Rb2PbCd2Se4 (C2/m)

The starting structure is a calculated one from the Alexandria database (agm004563051).

How was it computed?
VASP relaxed the cell in HSE06, with PBE PAW potentials (Se, Rb_sv, Cd, Pb_d), a 450 eV cutoff, Gaussian smearing of 0.02 eV, 25% exact exchange screened at 0.2 1/Å, and energies, forces and stresses corrected to twice the k-points along each axis by r2SCAN's change. A copy was also relaxed with r2SCAN (VASP) and the machine-learned potential PET-OMAD-S+D3(BJ).

Computing times, on virtual CPUs of a shared Intel Xeon server
Method | k-points | One run
HSE06 (VASP) | 4×2×4 | not given
r2SCAN (VASP) | 6×3×6 | not given
rSCAN (GPAW) | 6×3×6 | 14 min on 8 CPUs
TASK (GPAW) | 6×3×6 | 3.8 min on 6 CPUs
DD-r2SCANH (VASP) | 3×2×3 | not given
PET-OMAD-S+D3(BJ) | n/a | under 1 s on 1 CPU
One run is the wall time to compute the 9-atom cell from scratch, at fixed geometry with those k-points, plus any analysis of its bands, orbitals and charges, which differs between methods. One run of DD-r2SCANH (VASP) leaves out the run for its permittivity. Semilocal runs correct the energies, forces and stresses of HSE06 (VASP) for a coarse k-mesh, and a single run's time leaves them out.

Spin-orbit coupling is left out of the properties listed below, though the crystal holds Pb. The HSE06 k-mesh is coarse, which can put its gap about 0.05 eV off.

Where are the atoms?
Monoclinic, C2/m (No. 12), with a = 16.690 Å, b = 4.411 Å, c = 8.266 Å, β = 109.2°
Se 4i (0.2069, 0, 0.181), 4i (0.4804, 0, 0.246)
Rb 4i (0.1238, 0, 0.541)
Cd 4i (0.3303, 0, 0.020)
Pb 2a (0, 0, 0)

What is known of its stability?
At 0 K, PET-OMAD-S+D3(BJ) finds no imaginary vibration in a supercell of 18 atoms.

What does the calculation predict?
Property | Method and value
Band gap (eV) | HSE06 gives 2.04, r2SCAN gives 1.63
Formation energy (eV/atom) | HSE06 gives −0.919, r2SCAN gives −0.985, PET-OMAD-S+D3(BJ) gives −0.785
Volume per atom (Å³) | HSE06 gives 31.93, r2SCAN gives 31.63, PET-OMAD-S+D3(BJ) gives 28.45
Bulk modulus (GPa) | PET-OMAD-S+D3(BJ) gives 30

In HSE06 the gap is indirect; the conduction edge is mainly Cd s, Se s and Se p. Local-orbital LDA in the program GPAW disagrees on the band gap, giving 1.01 eV. TASK in the program GPAW disagrees on the band gap, giving 2.60 eV.